Zr2AgAl (Pmmm)

Zr2AgAl was modelled from Zr2ZnAl (Pmmm) by replacing Zn by Ag.

How was it computed?
Structure relaxed by r2SCAN in our DFT code. Relaxed separately: PBEsol (our DFT code).

Computing times, on virtual CPUs of a shared AMD EPYC server
Method | k-points | One run
r2SCAN (our DFT code) | 12×9×6 | 36 s on 1 CPU
PBEsol (our DFT code) | 12×9×6 | 20 s on 1 CPU
MS-B86bl (VASP) | 12×9×6 | not given
SCAN (GPAW) | 12×9×6 | not given
HSE06 (our DFT code) | 10×7×5 | 50 s on 2 CPUs
One run is the wall time to compute the 4-atom cell from scratch, at fixed geometry with those k-points, plus any analysis of its bands, orbitals and charges, which differs between methods.

The plasma energy is the unscreened one, from the bands' slopes on the Fermi surface, which was sampled on a fine grid of its own, and not on the k-mesh. It is not the plasmon's energy, which is shifted by transitions between bands. Among metals that have been measured, Drude fits to optical data mostly come within 10% of such values for simple and noble metals. They are up to about 40% lower for transition metals and their compounds, and lower still for strongly correlated ones. The mean over directions is a root mean square. The resistivity is only the part that phonons cause in a perfect, ordered crystal, by the Boltzmann equation with harmonic phonons and no thermal expansion. In tests, half of 74 compounds measured 1.1 to 2 times r2SCAN's value, or 1.2 to 2.1 times PBEsol's, in part from their defects. A quarter measured more, carbides often several times as much, and a few about a third less than was computed. The mean over directions is the inverse of the mean conductivity, and is near a polycrystal's value.

Where are the atoms?
The crystal is orthorhombic, Pmmm (No. 47), with a = 3.179 Å, b = 4.210 Å, c = 5.820 Å. Its sites are Al 1h (1/2, 1/2, 1/2); Ag 1f (1/2, 1/2, 0); Zr 2q (0, 0, 0.253).

What is known of its stability?
At 0 K, r2SCAN finds an imaginary vibration in a supercell of 480 atoms, which may only come from too few k-points, though PBEsol finds no imaginary vibration in a supercell of 96 atoms.

What does the calculation predict?
Property | r2SCAN | PBEsol
Formation energy (eV/atom) | −0.245 | −0.268
Volume per atom (Å³) | 19.48 | 18.91
Resistivity from phonons at 300 K (mean over directions), in μΩ cm | n/a | 26.6
Drude plasma energy (mean over directions), in eV | 5.09 | 5.14

It has no band gap in r2SCAN, and the states at the Fermi level are mainly Zr d. It has none in HSE06 either. With a finer grid through the Fermi surface, r2SCAN gives a Drude plasma energy (mean over directions) of 4.97 eV. The machine-learned potential SevenNet-0 has no result, as it relaxes the crystal to another structure.